Relaxed structures: MgBeZn2S4

One point defect at a time was put into MgBeZn2S4: Mg vacancy; S vacancy (next to 3 Be and 1 Mg); Zn vacancy (site 1 of 2). The perfect cell has 32 atoms. Its lattice was held, and the atoms relaxed.

A neutral Mg vacancy in MgBeZn2S4 (R3m), 32-atom cell, spin-polarized, relaxed in PBEsol (GPAW):
{"group": "R3m", "cell": {"a": 7.488, "c": 37.064}, "sites": [["Be", "3a", 0, 0, 0.7517], ["Be", "9b", 0.0045, 0.5022, 0.7517], ["Mg", "9b", 0.168, 0.336, 0.3358], ["S", "3a", 0, 0, 0.0711], ["S", "3a", 0, 0, 0.3092], ["S", "3a", 0, 0, 0.5609], ["S", "3a", 0, 0, 0.8084], ["S", "9b", 0.0018, 0.5009, 0.5592], ["S", "9b", 0.1668, 0.3336, 0.4023], ["S", "9b", 0.1671, 0.3342, 0.1422], ["S", "9b", 0.1803, 0.3606, 0.6447], ["Zn", "3a", 0, 0, 0.2474], ["Zn", "3a", 0, 0, 0.4981], ["Zn", "9b", 0.0006, 0.5003, 0.4969], ["Zn", "9b", 0.168, 0.336, 0.5838]]}

A neutral S vacancy (next to 3 Be and 1 Mg) in MgBeZn2S4 (R3m), 32-atom cell, relaxed in PBEsol (GPAW):
{"group": "R3m", "cell": {"a": 7.488, "c": 37.064}, "sites": [["Be", "3a", 0, 0, 0.7522], ["Be", "9b", 0.1826, 0.3652, 0.0853], ["Mg", "3a", 0, 0, 0.0189], ["Mg", "9b", 0.1682, 0.3363, 0.334], ["S", "3a", 0, 0, 0.3087], ["S", "3a", 0, 0, 0.5612], ["S", "3a", 0, 0, 0.8079], ["S", "9b", 0.0016, 0.5008, 0.5588], ["S", "9b", 0.0018, 0.5009, 0.0678], ["S", "9b", 0.1668, 0.3336, 0.1408], ["S", "9b", 0.1771, 0.3541, 0.6455], ["Zn", "3a", 0, 0, 0.2468], ["Zn", "3a", 0, 0, 0.4986], ["Zn", "9b", 0.0003, 0.5001, 0.4966], ["Zn", "9b", 0.1687, 0.3374, 0.5832]]}

A neutral Zn vacancy (site 1 of 2) in MgBeZn2S4 (R3m), 32-atom cell, relaxed in PBEsol (GPAW):
{"group": "R3m", "cell": {"a": 7.488, "c": 37.064}, "sites": [["Be", "3a", 0, 0, 0.2533], ["Be", "9b", 0.0006, 0.5003, 0.254], ["Mg", "3a", 0, 0, 0.5032], ["Mg", "9b", 0.167, 0.334, 0.8371], ["S", "3a", 0, 0, 0.0548], ["S", "3a", 0, 0, 0.3097], ["S", "3a", 0, 0, 0.5696], ["S", "3a", 0, 0, 0.8103], ["S", "9b", 0.0007, 0.5003, 0.8098], ["S", "9b", 0.0015, 0.5008, 0.0595], ["S", "9b", 0.167, 0.334, 0.9034], ["S", "9b", 0.1705, 0.341, 0.6431], ["Zn", "3a", 0, 0, 0.7479], ["Zn", "9b", 0.014, 0.507, 0.7475], ["Zn", "9b", 0.1697, 0.3394, 0.3302]]}
